NbCo2Sb (Fm-3m)

This crystal was modelled from NbCo2Sn (Fm-3m) by replacing Sn by Sb.

VASP relaxed the cell in r2SCAN, with PBE PAW potentials (Co, Nb_sv, Sb), a 500 eV cutoff, Gaussian smearing of 0.1 eV. That geometry also served for rMGGAC (VASP). A copy was also relaxed with PBEsol (VASP) and the machine-learned potential MACE-MPA-0.

Computing times, on virtual CPUs of a shared AMD EPYC server
Method | k-points | One run
r2SCAN (VASP) | 10×10×10 | not given
PBEsol (VASP) | 10×10×10 | not given
rMGGAC (VASP) | 10×10×10 | not given
SCAN (VASP) | 10×10×10 | not given
RPA@PBEsol (VASP) | n/a | not given
MACE-MPA-0 | n/a | under 1 s on 1 CPU
PBEsol+DMFT (w2dynamics) | 16×16×16 | 13 min on 8 CPUs
One run is the wall time to compute the 4-atom cell from scratch, at fixed geometry with those k-points, plus any analysis of its bands, orbitals and charges, which differs between methods. The RPA's time for a cell covers about twenty starts of its program, on the primitive cell and several k-meshes, which count as one run. DMFT's k-points and times are for primitive cells, which can have fewer atoms, and one run covers its bands and all the iterations of its loop.

A machine-learned potential finds that this structure, once disturbed, distorts and gains at least 95 meV per atom. r2SCAN tends to overstate a metal's moments. Optical values are for the mean permittivity over polarisations, from direct transitions, broadened by 0.1 eV or more, and lack excitons, local fields and phonons. They have a k-mesh of their own (18×18×18), which can leave them a few per cent off. Free electrons have Gaussian fillings of 0.2 eV here, and an assumed damping of 0.1 eV. In tests on known metals, the reflectance of orange or red light was typically 5 points off, but up to 30 in coloured ones such as copper and gold. In tests on known crystals, the index and extinction at 193 nm were typically 0.1 off, and at times 0.6. rMGGAC is the meta-GGA MGGAC with a revised correlation, which also depends on the kinetic energy density. The spins were started parallel, and another order may lie lower.

Formation energy (eV/atom): r2SCAN gives 0.038, PBEsol gives −0.052, MACE-MPA-0 gives 0.014
Spin moment per atom (μB): r2SCAN gives 0.99, PBEsol gives 0.14, rMGGAC gives 1.00
Volume per atom (Å³): r2SCAN gives 14.70, PBEsol gives 14.02, MACE-MPA-0 gives 14.67
Reflectance at 589 nm (%): r2SCAN gives 53.8, PBEsol gives 54.5
Refractive index at 589 nm: r2SCAN gives 5.56, PBEsol gives 4.32
Extinction coefficient at 193 nm: r2SCAN gives 2.31, PBEsol gives 2.38

It has no band gap in r2SCAN, and the states at the Fermi level are mainly Co d and Nb d. The hybrid HSE06 in the program VASP has no result, as it failed a test of convergence. Dynamical mean-field theory (PBEsol+DMFT in w2dynamics; U = 7.3 eV and J = 0.88 eV on Co d; U = 3 eV and J = 0.48 eV on Nb d; a static U of 2 eV on Sb p) describes the paramagnet at 600 K. Such results depend on U and J, and some true Mott insulators stay metals. The paramagnet is a Fermi liquid. It has a mass enhancement of 1.6 and no large unscreened d moment.

At 0 K, PBEsol finds it unstable, with imaginary vibration at the zone centre (down to 111i cm⁻¹). In r2SCAN it is unstable against its elements. The RPA's numerical error is about 5 meV per atom in a crystal with a clear gap and 15 in one without (40 in a magnetic metal), or at times three times that, so it doesn't resolve smaller differences. Its formation energies count from magnetic elements whose own energies can be 0.1 to 0.2 eV per atom off. In RPA@PBEsol (VASP), at the r2SCAN geometry and so with some strain energy, this crystal's formation energy from the elements is 0.007 eV/atom.

The crystal is cubic (Fm-3m). Its primitive cell in fractional coordinates:
a, b, c = 4.364, 4.364, 4.364 Å; α, β, γ = 60°, 60°, 60°
Co 0.25 0.25 0.25
Co 0.75 0.75 0.75
Nb 0 0 0
Sb 0.5 0.5 0.5